Relaxed structures: FeSb

Biaxial strain was applied to FeSb in the (001) plane. Positive strain is tensile. The atoms and the rest of the lattice relaxed, so that the only stress is the imposed one.

FeSb (Cmcm), -0.8% biaxial strain in the (001) plane, spin-polarized, relaxed in PBEsol (VASP):
{"group": "Cmcm", "cell": {"a": 3.934, "b": 6.757, "c": 5.008}, "sites": [["Fe", "4a", 0, 0, 0], ["Sb", "4c", 0, 0.3345, 0.75]]}

FeSb (Cmcm), -1.6% biaxial strain in the (001) plane, spin-polarized, relaxed in PBEsol (VASP):
{"group": "Cmcm", "cell": {"a": 3.902, "b": 6.703, "c": 5.041}, "sites": [["Fe", "4a", 0, 0, 0], ["Sb", "4c", 0, 0.3346, 0.75]]}

FeSb (Cmcm), -2.4% biaxial strain in the (001) plane, spin-polarized, relaxed in PBEsol (VASP):
{"group": "Cmcm", "cell": {"a": 3.87, "b": 6.648, "c": 5.077}, "sites": [["Fe", "4a", 0, 0, 0], ["Sb", "4c", 0, 0.3346, 0.75]]}

FeSb (Cmcm), -2.4% biaxial strain in the (001) plane, other dimensions held, spin-polarized, relaxed in PBEsol (VASP):
{"group": "Cmcm", "cell": {"a": 3.87, "b": 6.648, "c": 4.978}, "sites": [["Fe", "4a", 0, 0, 0], ["Sb", "4c", 0, 0.3346, 0.75]]}
